Relaxed structures: Sn2GeSiO8

In Sn2GeSiO8, every Ge atom was replaced by C, Ti or Hf. Each began in the structure of Sn2GeSiO8, and the atoms and the lattice relaxed within its symmetry.

Sn2HfSiO8 (Cmm2), held on the lattice of Sn2GeSiO8, relaxed in PBEsol (VASP):
{"group": "Cmm2", "cell": {"a": 6.408, "b": 6.423, "c": 6.027}, "sites": [["Hf", "2b", 0, 0.5, 0.262], ["O", "4d", 0.1855, 0, 0.2819], ["O", "4d", 0.1858, 0, 0.7238], ["O", "4e", 0, 0.276, 0.4956], ["O", "4e", 0, 0.3066, 0.9975], ["Si", "2a", 0, 0, 0.5018], ["Sn", "2a", 0, 0, 0.0024], ["Sn", "2b", 0, 0.5, 0.7363]]}
